Relaxed structures: K2SiH6

One point defect at a time was put into K2SiH6: H vacancy; Si vacancy; K vacancy. The perfect cell has 54 atoms. Its lattice was held, and the atoms relaxed.

K2SiH6 (P-3m1), relaxed in PBEsol:
{"group": "P-3m1", "cell": {"a": 5.296, "c": 4.405}, "sites": [["H", "6i", 0.1454, 0.2908, 0.2088], ["K", "2d", "1/3", "2/3", 0.7334], ["Si", "1a", 0, 0, 0]]}

A neutral H vacancy in K2SiH6 (P-3m1), 54-atom cell, spin-polarized, relaxed in r2SCAN:
53
Lattice="0 0 8.9444 0 9.2416 0 -8.0034 -4.6208 0" pbc="T T T"
Si -5.338 -0.003 0.004
Si -0.006 -0.003 0.003
Si -2.672 4.62 0.004
H -6.482 -0.665 0.916
H -4.192 -0.666 0.915
H -1.147 -0.662 0.918
H -5.337 1.318 0.915
H -0.003 1.321 0.915
H -6.861 3.958 0.915
H -3.817 3.961 0.916
H -1.527 3.96 0.915
H -2.673 5.944 0.915
K -5.34 -3.083 1.196
K -2.67 1.541 1.213
K -0.001 6.159 1.213
K -2.69 -1.553 3.235
K -5.332 3.058 3.266
K -0.018 3.095 3.266
H -1.159 0.673 3.535
H -8 3.281 3.535
H -5.344 -1.344 3.573
H -6.485 0.646 3.57
H -4.196 0.642 3.552
H -2.683 3.302 3.57
H -3.836 5.285 3.573
H -1.542 5.287 3.552
Si -7.999 -4.618 4.455
Si -5.333 -0.012 4.476
Si -2.677 4.629 4.476
H -7.965 -3.251 5.346
H -6.798 3.969 5.346
H -6.469 -0.666 5.401
H -4.174 -0.668 5.382
H -1.08 -0.624 5.377
H -5.326 1.315 5.381
H -3.811 3.973 5.401
H -1.525 3.972 5.381
H -2.666 5.961 5.382
K -5.325 -3.074 5.717
K -7.991 1.515 5.688
K -2.684 1.564 5.688
K -5.341 3.078 7.74
K -0.005 3.077 7.74
K -2.674 -1.544 7.753
H -6.867 -3.965 8.033
H -5.337 -1.327 8.037
H -6.483 0.657 8.036
H -4.193 0.656 8.036
H -1.152 0.656 8.033
H -2.672 3.299 8.036
H -3.818 5.283 8.037
H -1.528 5.283 8.036
H -0.008 7.915 8.033

A neutral H vacancy in K2SiH6 (P-3m1), 54-atom cell, spin-polarized, relaxed in PBEsol:
53
Lattice="0 0 8.8106 0 9.1722 0 -7.9434 -4.5861 0" pbc="T T T"
Si -5.298 -0.004 0.001
Si -0.005 -0.003 0.014
Si -2.652 4.586 0.001
H -7.94 -3.249 0.932
H -6.45 -0.673 0.922
H -4.14 -0.672 0.921
H -1.149 -0.663 0.948
H -5.297 1.33 0.921
H -6.784 3.921 0.932
H -3.808 3.923 0.922
H -1.497 3.92 0.921
H -2.652 5.923 0.921
K -5.295 -3.057 1.15
K -2.653 1.532 1.17
K 0 6.108 1.17
K -2.682 -1.549 3.192
K -5.282 3.02 3.225
K -0.026 3.087 3.225
H -5.307 -1.362 3.496
H -4.144 0.642 3.474
H -6.457 0.651 3.492
H -1.171 0.672 3.462
H -2.665 3.255 3.492
H -3.833 5.257 3.496
H -1.516 5.262 3.474
H -0.003 7.822 3.462
Si -5.294 -0.015 4.406
Si -0.006 -0.003 4.394
Si -2.66 4.595 4.406
H -7.879 -3.195 5.259
H -6.44 -0.676 5.339
H -4.122 -0.676 5.32
H -1.071 -0.618 5.345
H -5.289 1.325 5.318
H -6.707 3.946 5.259
H -3.805 3.933 5.339
H -1.497 3.93 5.318
H -2.646 5.94 5.32
K -5.27 -3.043 5.626
K -7.928 1.485 5.59
K -2.678 1.564 5.59
K -5.302 3.054 7.65
K -0.007 3.054 7.65
K -2.652 -1.531 7.666
H -6.804 -3.928 7.889
H -5.296 -1.342 7.893
H -6.453 0.661 7.892
H -4.142 0.662 7.891
H -1.166 0.66 7.904
H -2.654 3.254 7.892
H -3.81 5.257 7.893
H -1.498 5.254 7.891
H -0.012 7.832 7.904

A neutral Si vacancy in K2SiH6 (P-3m1), 54-atom cell, relaxed in r2SCAN (doubtful: the result may have an error that comes from the set-up or the analysis):
53
Lattice="0 0 8.9444 0 9.2416 0 -8.0034 -4.6208 0" pbc="T T T"
Si -5.393 -0.125 0.033
Si -2.774 4.615 0.033
H -0.253 0.646 0.801
H -5.429 1.225 0.939
H -1.631 3.908 0.948
H -6.529 -0.804 0.991
H -4.227 -0.73 0.981
H -3.943 3.973 0.983
H -2.719 5.93 0.977
K -2.834 1.57 1.224
K -0.039 6.012 1.21
K -5.273 6.178 1.343
H -7.946 -4.026 1.495
K -5.288 3.022 3.356
K -0.016 3.126 3.352
H -7.989 3.325 3.424
K -2.686 7.676 3.365
H -6.85 -3.947 3.455
H -1.133 0.675 3.495
H -5.338 -1.342 3.616
H -4.185 0.634 3.615
H -6.468 0.651 3.623
H -2.658 3.294 3.622
H -3.818 5.268 3.62
H -1.528 5.28 3.62
Si -7.984 4.621 4.395
Si -5.331 -0.018 4.531
Si -2.665 4.611 4.533
H -7.96 -3.316 5.322
H -6.825 3.956 5.27
H -1.1 8.57 5.299
H -6.473 -0.677 5.44
H -4.186 -0.685 5.432
H -5.316 1.305 5.437
H -3.809 3.948 5.44
H -1.515 3.958 5.439
H -2.671 5.933 5.438
K -5.297 6.166 5.69
K -2.633 1.504 5.77
K -8.001 1.556 5.789
K -5.347 2.904 7.706
K -0.141 3.071 7.729
K -2.504 7.781 7.788
H -7.141 4.934 7.897
H -6.538 5.396 7.936
H -5.379 -1.491 8.123
H -6.546 0.477 8.085
H -4.281 0.534 8.07
H -1.502 0.951 8.111
H -7.873 2.903 8.129
H -2.827 3.318 8.087
H -1.637 5.245 8.075
H -3.937 5.314 8.115

A neutral Si vacancy in K2SiH6 (P-3m1), 54-atom cell, relaxed in PBEsol (doubtful: the result may have an error that comes from the set-up or the analysis):
53
Lattice="0 0 8.8106 0 9.1722 0 -7.9434 -4.5861 0" pbc="T T T"
Si -5.348 -0.105 0.028
Si -2.725 4.594 0.03
H -0.305 0.645 0.745
H -5.377 1.257 0.944
H -6.493 -0.784 0.991
H -4.174 -0.724 0.98
H -3.904 3.944 0.982
H -1.574 3.889 0.96
H -2.681 5.921 0.98
K -2.812 1.574 1.209
K -0.022 5.99 1.181
K -5.239 6.129 1.273
H -7.926 -3.98 1.462
K -5.254 3.003 3.319
K -0.017 3.096 3.308
K -2.671 7.615 3.325
H -6.791 -3.916 3.375
H -1.151 0.671 3.427
H -7.936 3.27 3.364
H -5.305 -1.357 3.539
H -4.139 0.637 3.54
H -6.444 0.656 3.55
H -2.639 3.248 3.548
H -3.81 5.238 3.546
H -1.499 5.254 3.547
Si -7.928 4.582 4.333
Si -5.295 -0.021 4.464
Si -2.645 4.578 4.468
H -6.757 3.914 5.219
H -7.905 -3.272 5.263
H -1.113 8.494 5.251
H -6.447 -0.684 5.384
H -4.14 -0.695 5.375
H -5.279 1.315 5.379
H -3.799 3.905 5.383
H -1.485 3.918 5.384
H -2.655 5.91 5.384
K -5.269 6.112 5.612
K -7.939 1.547 5.702
K -2.61 1.49 5.659
K -5.265 2.894 7.593
K -0.126 3.03 7.635
K -2.493 7.731 7.684
H -7.117 4.65 7.835
H -6.594 5.257 7.816
H -6.511 0.517 7.938
H -4.22 0.553 7.926
H -2.761 3.283 7.945
H -1.568 5.235 7.935
H -5.337 -1.478 7.97
H -1.52 0.947 7.989
H -7.781 2.992 8.013
H -3.891 5.295 7.961

A neutral K vacancy in K2SiH6 (P-3m1), 54-atom cell, spin-polarized, relaxed in r2SCAN:
{"group": "P31m", "cell": {"a": 9.242, "c": 8.944}, "sites": [["H", "3c", 0, 0.1965, 0.4016], ["H", "3c", 0, 0.2007, 0.8929], ["H", "3c", 0, 0.4802, 0.6039], ["H", "3c", 0, 0.4826, 0.1023], ["H", "6d", 0.1425, 0.4844, 0.8976], ["H", "6d", 0.143, 0.3376, 0.6044], ["H", "6d", 0.1431, 0.481, 0.3995], ["H", "6d", 0.1432, 0.3414, 0.1001], ["K", "1a", 0, 0, 0.6344], ["K", "2b", "1/3", "2/3", 0.1365], ["K", "2b", "1/3", "2/3", 0.6389], ["K", "3c", 0, 0.6748, 0.8707], ["K", "3c", 0, 0.6808, 0.3513], ["Si", "3c", 0, 0.3379, 0.5017], ["Si", "3c", 0, 0.3381, 0.9996]]}

A neutral K vacancy in K2SiH6 (P-3m1), 54-atom cell, spin-polarized, relaxed in PBEsol:
{"group": "P31m", "cell": {"a": 9.172, "c": 8.811}, "sites": [["H", "3c", 0, 0.5148, 0.8954], ["H", "3c", 0, 0.5175, 0.3937], ["H", "3c", 0, 0.8011, 0.1101], ["H", "3c", 0, 0.8059, 0.6008], ["H", "6d", 0.1448, 0.6578, 0.1051], ["H", "6d", 0.1453, 0.8079, 0.3929], ["H", "6d", 0.1455, 0.6624, 0.603], ["H", "6d", 0.1455, 0.8036, 0.8975], ["K", "1a", 0, 0, 0.3669], ["K", "2b", "1/3", "2/3", 0.363], ["K", "2b", "1/3", "2/3", 0.8661], ["K", "3c", 0, 0.3202, 0.6459], ["K", "3c", 0, 0.3251, 0.1277], ["Si", "3c", 0, 0.6616, 0.0006], ["Si", "3c", 0, 0.6624, 0.4983]]}
